Relaxed structures: FeBO3

The atoms and the lattice relaxed at zero pressure.

FeBO3 (R-3c), spin-polarized, relaxed in PBE+U (VASP):
{"group": "R-3c", "cell": {"a": 4.672, "c": 14.706}, "sites": [["B", "6a", 0, 0, 0.25], ["Fe", "6b", 0, 0, 0], ["O", "18e", 0, 0.2969, 0.75]]}
